Relaxed structures: K4AgCl5

Films of K4AgCl5 with (100) faces were cut to different thicknesses. Each has the bulk's composition, and bare surfaces. Indices refer to the conventional cell of the ordered crystal (I4). The in-plane lattice was held at the bulk's, and all atoms relaxed.

K4AgCl5 (I4), relaxed in PBEsol:
{"group": "I4", "cell": {"a": 9.545, "c": 6.197}, "sites": [["Ag", "2a", 0, 0, 0.4521], ["Cl", "2a", 0, 0, 0.0267], ["Cl", "8c", 0.0894, 0.2758, 0.502], ["K", "8c", 0.0958, 0.2973, 0.0006]]}

K4AgCl5 (I4), relaxed in r2SCAN:
{"group": "I4", "cell": {"a": 9.651, "c": 6.23}, "sites": [["Ag", "2a", 0, 0, 0.4611], ["Cl", "2a", 0, 0, 0.023], ["Cl", "8c", 0.0908, 0.2786, 0.5012], ["K", "8c", 0.0956, 0.2976, 0.0001]]}

The (100) surface of K4AgCl5 (I4), 4.8 Å film, relaxed in HSE06:
10
Lattice="9.7365 0 0 0 6.3174 0 0 0 17.2805" pbc="T T F"
Cl 0.061 3.143 6.343
K 0.062 6.304 6.428
Ag 4.868 0.4 8.64
Cl 4.868 2.963 8.64
K 7.728 3.157 8.582
Cl 7.441 6.28 8.59
K 2.009 3.157 8.698
Cl 2.296 6.28 8.69
Cl 9.676 3.143 10.938
K 9.674 6.304 10.852

The (100) surface of K4AgCl5 (I4), 4.8 Å film, relaxed in PBEsol:
10
Lattice="9.5449 0 0 0 6.1969 0 0 0 17.2805" pbc="T T F"
Cl 0.077 3.077 6.359
K 0.079 6.177 6.451
Ag 4.772 0.419 8.64
Cl 4.772 2.944 8.64
K 7.585 3.082 8.567
Cl 7.259 6.155 8.58
K 1.96 3.082 8.713
Cl 2.286 6.155 8.701
K 9.466 6.177 10.83
Cl 9.468 3.077 10.922

The (100) surface of K4AgCl5 (I4), 4.8 Å film, relaxed in r2SCAN:
10
Lattice="9.6498 0 0 0 6.2303 0 0 0 17.2805" pbc="T T F"
Cl 0.055 3.099 6.332
K 0.054 6.215 6.411
Ag 4.825 0.369 8.64
Cl 4.825 2.957 8.64
K 7.675 3.106 8.589
Cl 7.38 6.198 8.597
K 1.975 3.106 8.691
Cl 2.269 6.198 8.684
Cl 9.595 3.099 10.949
K 9.596 6.215 10.87

The (100) surface of K4AgCl5 (I4), 9.5 Å film, relaxed in HSE06:
20
Lattice="9.7365 0 0 0 6.3174 0 0 0 22.0528" pbc="T T F"
Cl 0.664 3.148 6.534
K 0.728 6.308 6.644
K 7.544 3.163 7.504
Cl 7.397 6.299 7.708
Cl 4.838 2.945 8.677
Ag 5.022 0.366 9.02
K 1.958 3.147 9.4
Cl 2.277 6.287 9.358
K 8.795 0.008 10.503
Cl 8.773 3.144 10.5
K 5.81 3.166 11.549
Cl 5.831 6.303 11.553
Cl 2.591 3.128 12.695
K 2.91 6.306 12.653
Ag 9.583 3.524 13.032
Cl 0.031 6.103 13.376
Cl 7.208 3.14 14.345
K 7.06 0.004 14.549
K 4.141 3.149 15.409
Cl 4.204 6.307 15.519

The (100) surface of K4AgCl5 (I4), 9.5 Å film, relaxed in PBEsol:
20
Lattice="9.5449 0 0 0 6.1969 0 0 0 22.0528" pbc="T T F"
Cl 0.673 3.08 6.621
K 0.758 6.179 6.738
K 7.384 3.094 7.536
Cl 7.213 6.174 7.782
Cl 4.734 2.909 8.708
Ag 4.963 0.387 9.1
Cl 2.326 6.155 9.389
K 1.917 3.074 9.457
K 8.624 0.009 10.522
Cl 8.58 3.088 10.477
K 5.694 3.107 11.531
Cl 5.737 6.187 11.575
K 2.856 6.172 12.595
Cl 2.447 3.057 12.664
Ag 9.354 3.485 12.952
Cl 0.038 6.008 13.345
Cl 7.104 3.076 14.27
K 6.933 6.193 14.517
K 4.014 3.081 15.315
Cl 4.099 6.178 15.432

The (100) surface of K4AgCl5 (I4), 9.5 Å film, relaxed in r2SCAN:
20
Lattice="9.6498 0 0 0 6.2303 0 0 0 22.0528" pbc="T T F"
Cl 0.683 3.1 6.586
K 0.755 6.217 6.678
K 7.466 3.115 7.508
Cl 7.32 6.215 7.73
Cl 4.781 2.939 8.698
Ag 4.989 0.341 9.053
K 1.926 3.097 9.449
Cl 2.283 6.198 9.397
K 8.734 0.006 10.498
Cl 8.662 3.105 10.477
K 5.741 3.121 11.554
Cl 5.812 6.22 11.576
K 2.899 6.212 12.604
Cl 2.542 3.083 12.656
Ag 9.485 3.456 13
Cl 0.044 6.055 13.355
Cl 7.155 3.1 14.323
K 7.008 0 14.544
K 4.07 3.101 15.375
Cl 4.142 6.216 15.467

The (100) surface of K4AgCl5 (I4), 14.3 Å film, relaxed in HSE06:
30
Lattice="9.7365 0 0 0 6.3174 0 0 0 26.8251" pbc="T T F"
Cl 0.6 3.153 6.436
K 0.649 6.313 6.521
K 7.557 3.165 7.586
Cl 7.387 6.3 7.706
Cl 4.808 2.953 8.642
Ag 4.991 0.377 8.942
Cl 2.232 6.292 9.208
K 1.903 3.152 9.287
K 8.767 6.313 10.51
Cl 8.804 3.147 10.611
K 5.814 3.164 11.516
Cl 5.792 6.302 11.49
K 2.829 6.309 12.332
Cl 2.623 3.137 12.464
Ag 0 3.43 13.413
Cl 0 6.126 13.413
Cl 7.114 3.137 14.361
K 6.907 6.309 14.493
K 3.923 3.164 15.309
Cl 3.945 6.302 15.335
Cl 0.932 3.147 16.214
K 0.969 6.313 16.315
K 7.833 3.152 17.538
Cl 7.504 6.292 17.617
Ag 4.745 0.377 17.883
Cl 4.928 2.953 18.183
Cl 2.35 6.3 19.119
K 2.18 3.165 19.239
K 9.088 6.313 20.305
Cl 9.137 3.153 20.389

The (100) surface of K4AgCl5 (I4), 14.3 Å film, relaxed in PBEsol:
30
Lattice="9.5449 0 0 0 6.1969 0 0 0 26.8251" pbc="T T F"
Cl 0.597 3.087 6.542
K 0.653 6.186 6.627
K 7.402 3.098 7.687
Cl 7.197 6.179 7.819
Cl 4.709 2.926 8.741
Ag 4.914 0.394 9.067
Cl 2.273 6.162 9.245
K 1.858 3.08 9.358
K 8.59 6.193 10.564
Cl 8.626 3.089 10.661
K 5.694 3.098 11.559
Cl 5.686 6.18 11.552
K 2.764 6.177 12.328
Cl 2.496 3.066 12.491
Ag 0 3.376 13.413
Cl 0 6.026 13.413
Cl 7.049 3.066 14.334
K 6.78 6.177 14.497
K 3.851 3.098 15.266
Cl 3.859 6.18 15.273
Cl 0.918 3.089 16.164
K 0.955 6.193 16.261
K 7.687 3.08 17.467
Cl 7.271 6.162 17.58
Ag 4.631 0.394 17.758
Cl 4.835 2.926 18.084
Cl 2.348 6.179 19.006
K 2.143 3.098 19.138
K 8.892 6.186 20.198
Cl 8.947 3.087 20.283

The (100) surface of K4AgCl5 (I4), 14.3 Å film, relaxed in r2SCAN:
30
Lattice="9.6498 0 0 0 6.2303 0 0 0 26.8251" pbc="T T F"
Cl 0.606 3.108 6.496
K 0.653 6.224 6.553
K 7.481 3.119 7.639
Cl 7.301 6.219 7.754
Cl 4.749 2.953 8.69
Ag 4.931 0.348 8.994
Cl 2.219 6.207 9.241
K 1.867 3.104 9.34
K 8.704 6.225 10.527
Cl 8.712 3.105 10.655
K 5.742 3.115 11.544
Cl 5.756 6.216 11.523
K 2.805 6.217 12.337
Cl 2.586 3.092 12.462
Ag 0 3.337 13.413
Cl 0 6.081 13.413
Cl 7.064 3.092 14.363
K 6.845 6.217 14.488
K 3.908 3.115 15.281
Cl 3.894 6.216 15.302
Cl 0.938 3.105 16.17
K 0.945 6.225 16.298
K 7.783 3.104 17.485
Cl 7.431 6.207 17.584
Ag 4.719 0.348 17.831
Cl 4.901 2.953 18.135
Cl 2.348 6.219 19.071
K 2.169 3.119 19.186
Cl 9.044 3.108 20.329
K 8.997 6.224 20.273

The (100) surface of K4AgCl5 (I4), 19.1 Å film, relaxed in HSE06:
40
Lattice="9.7365 0 0 0 6.3174 0 0 0 31.5973" pbc="T T F"
Cl 0.594 3.153 6.406
K 0.65 6.313 6.495
K 7.541 3.165 7.52
Cl 7.375 6.3 7.655
Cl 4.769 2.946 8.514
Ag 4.955 0.378 8.863
Cl 2.205 6.292 9.203
K 1.886 3.152 9.261
K 8.755 0 10.461
Cl 8.78 3.149 10.572
K 5.753 3.171 11.396
Cl 5.756 6.306 11.401
Cl 2.623 3.138 12.435
K 2.833 6.31 12.377
Ag 9.706 3.442 13.299
Cl 9.712 6.125 13.365
Cl 7.039 3.145 14.215
K 6.842 0 14.369
K 3.895 3.152 15.315
Cl 3.963 6.304 15.444
Cl 0.906 3.145 16.154
K 0.973 6.311 16.282
K 7.763 3.159 17.228
Cl 7.565 6.304 17.383
Cl 4.893 2.966 18.233
Ag 4.899 0.283 18.298
K 2.036 3.152 19.22
Cl 2.245 6.297 19.163
K 8.851 0.012 20.201
Cl 8.849 3.148 20.197
Cl 5.825 6.308 21.026
K 5.85 3.158 21.136
K 2.983 6.311 22.336
Cl 2.664 3.134 22.394
Ag 9.649 3.537 22.734
Cl 0.1 6.105 23.083
Cl 7.23 3.141 23.943
K 7.064 0.006 24.078
K 4.219 3.154 25.102
Cl 4.275 6.312 25.191

The (100) surface of K4AgCl5 (I4), 19.1 Å film, relaxed in PBEsol (doubtful: this method may have relaxed the cell to another structure than the given one):
40
Lattice="9.5449 0 0 0 6.1969 0 0 0 31.5973" pbc="T T F"
Cl 0.535 3.1 6.47
K 0.597 0.003 6.576
K 7.302 3.117 7.53
Cl 7.129 0 7.727
Cl 4.621 2.932 8.623
Ag 4.839 0.407 8.978
Cl 2.191 6.172 9.211
K 1.784 3.089 9.292
K 8.531 0.019 10.488
Cl 8.505 3.11 10.482
Cl 5.62 6.181 11.443
K 5.571 3.101 11.455
K 2.714 6.165 12.33
Cl 2.374 3.052 12.464
Ag 9.394 3.409 13.045
Cl 9.477 6.017 13.367
Cl 7.044 3.049 14.163
K 6.688 6.162 14.394
Cl 3.817 6.156 15.189
K 3.772 3.059 15.335
K 1 6.157 16.262
Cl 0.956 3.058 16.408
K 7.629 3.064 17.204
Cl 7.273 6.147 17.434
Cl 4.841 2.918 18.231
Ag 4.924 0.311 18.553
Cl 2.398 6.15 19.133
K 2.058 3.066 19.267
K 8.746 0.002 20.142
Cl 8.697 3.083 20.155
Cl 5.812 0.011 21.116
K 5.786 3.118 21.11
K 2.988 6.187 22.305
Cl 2.581 3.073 22.386
Ag 9.478 3.505 22.619
Cl 0.151 6.03 22.974
Cl 7.188 3.099 23.87
K 7.016 0.019 24.068
K 4.175 3.101 25.021
Cl 4.237 0.002 25.127

The (100) surface of K4AgCl5 (I4), 19.1 Å film, relaxed in r2SCAN:
40
Lattice="9.6498 0 0 0 6.2303 0 0 0 31.5973" pbc="T T F"
Cl 0.598 3.108 6.503
K 0.657 6.224 6.567
K 7.462 3.117 7.601
Cl 7.283 6.217 7.734
Cl 4.694 2.945 8.56
Ag 4.888 0.355 8.929
Cl 2.189 6.206 9.283
K 1.843 3.104 9.351
K 8.689 6.227 10.509
Cl 8.678 3.106 10.632
K 5.674 3.124 11.424
Cl 5.712 6.223 11.455
K 2.811 6.219 12.423
Cl 2.586 3.095 12.464
Ag 9.615 3.346 13.364
Cl 9.628 6.081 13.397
Cl 6.97 3.105 14.223
K 6.785 6.23 14.381
K 3.882 3.107 15.308
Cl 3.933 6.217 15.495
Cl 0.892 3.102 16.102
K 0.942 6.222 16.289
K 7.69 3.114 17.216
Cl 7.505 6.22 17.374
Ag 4.86 0.231 18.233
Cl 4.847 2.966 18.201
Cl 2.239 6.211 19.134
K 2.014 3.104 19.174
Cl 8.762 3.108 20.142
K 8.8 0.009 20.174
Cl 5.797 6.221 20.966
K 5.785 3.111 21.088
K 2.981 6.22 22.246
Cl 2.636 3.091 22.314
Ag 9.587 3.47 22.668
Cl 0.131 6.06 23.037
Cl 7.191 3.102 23.864
K 7.013 0.002 23.997
K 4.168 3.109 25.03
Cl 4.226 6.223 25.095
